Ta3NbC4 (Pmmm)

The starting structure is that of TaC (Fm-3m), with 1/4 of the Ta replaced by Nb in one ordered arrangement.

Structure relaxed by PBE in the program GPAW. Relaxed separately: the machine-learned potential PET-MAD-S 1.6.

Computing times, on virtual CPUs of a shared server
Method | k-points | One run
PBE (GPAW) | 12×8×6 | 2.7 min on 6 CPUs
LAK (VASP) | 12×8×6 | not given
PET-MAD-S 1.6 | n/a | under 1 s on 1 CPU
One run is the wall time to compute the 8-atom cell from scratch, at fixed geometry with those k-points, plus any analysis of its bands, orbitals and charges, which differs between methods.

The density of states is a broadened average over interpolated bands, and can be 20% or more from the value at the Fermi level itself. The formation energy's elemental references include diamond-cubic C. The k-mesh alone can make changes of about 3% in the density of states, so its trend here is hardly resolved. A review of the runs doubts the density of states, as the k-mesh, or the interpolation on it, may be too coarse.

The crystal is orthorhombic (Pmmm). Its primitive cell in JSON:
{"lattice_angstrom": [[0.0, 0.0, -3.1707], [0.0, 4.4634, 0.0], [6.3413, 0.0, 0.0]], "species": ["C", "C", "C", "C", "Nb", "Ta", "Ta", "Ta"], "fractional": [[0.0, 0.5, 0.2523], [0.0, 0.5, 0.7477], [0.5, 0.0, 0.0], [0.5, 0.0, 0.5], [0.5, 0.5, 0.0], [0.0, 0.0, 0.7516], [0.0, 0.0, 0.2484], [0.5, 0.5, 0.5]]}

At 0 K, PET-MAD-S 1.6 finds it unstable, with imaginary vibration at the zone centre (down to 30i cm⁻¹).

Formation energy (eV/atom): PBE gives −0.655, PET-MAD-S 1.6 gives −0.728
Volume per atom (Å³): PBE gives 11.22, PET-MAD-S 1.6 gives 11.14
Bulk modulus (GPa): PET-MAD-S 1.6 gives 247
Density of states at E_F (states/eV per atom): PBE gives 0.32

It has no band gap in PBE, and the states at the Fermi level are mainly Ta d and Nb d.